Orthorhombic Cs2AcYTe4 from first principles

This crystal was modelled from CsAcTe2 (P63/mmc) by replacing 50% of the Ac by Y in an ordered pattern.

Method
We optimised the atoms and lattice with plane-wave r2SCAN in VASP, keeping the symmetry. We then ran the hybrid HSE06 (VASP) on the result. For comparison we relaxed it with PBEsol (VASP).

Computing times, on virtual CPUs of a shared Intel Xeon server
Method | k-points | One run
r2SCAN (VASP) | 5×5×5 | 5.9 min on 16 CPUs
PBEsol (VASP) | 5×5×5 | 2.6 min on 16 CPUs
MS0 (VASP) | 5×5×5 | 18 min on 8 CPUs
HSE06 (VASP) | 3×3×3 | 23 min on 16 CPUs
One run is the wall time to compute the 16-atom cell from scratch, at fixed geometry with those k-points, plus any analysis of its bands, orbitals and charges, which differs between methods.

Spin-orbit coupling is left out of the properties listed below, though the crystal holds Ac and Te.

Properties
Band gap (eV): r2SCAN gives 1.96, HSE06 gives 2.30, PBEsol gives 1.44
Formation energy (eV/atom): r2SCAN gives −1.722, PBEsol gives −1.422
Volume per atom (Å³): r2SCAN gives 43.21, PBEsol gives 41.05
Harmonic-mean hole mass (m_e): r2SCAN gives 0.62

In r2SCAN the gap is direct in this ordered cell; the valence edge is mainly Te p; the conduction edge is mainly Y d and Ac d.

Stability
At 0 K, the machine-learned potential MACE-MPA-0 finds no imaginary vibration in a supercell of 64 atoms. Its r2SCAN energy of mixing from CsAcTe2 and CsYTe2 in the P63/mmc structure is +15 meV/atom.

Structure
The crystal is orthorhombic (Imm2). Its primitive cell in extended XYZ format, in Å:
16
Lattice="-4.7186 0 0 0 8.1914 0 2.3593 -4.0957 -17.887" pbc="T T T"
Te -2.359 -1.527 -7.14
Te 0 2.875 -7.234
Te 0 5.344 -10.659
Te -2.359 1.503 -10.724
Te 0 -2.848 -16.172
Te -2.359 1.503 -16.106
Te -2.359 6.97 -1.709
Te 0 2.569 -1.803
Cs -2.359 -1.383 -13.415
Cs 0 2.76 -13.415
Cs 0 5.453 -4.384
Cs -2.359 1.357 -4.559
Y -2.359 -4.095 -17.883
Y -2.359 4.097 -8.947
Ac -2.359 4.094 -0.013
Ac 0 -0.002 -8.931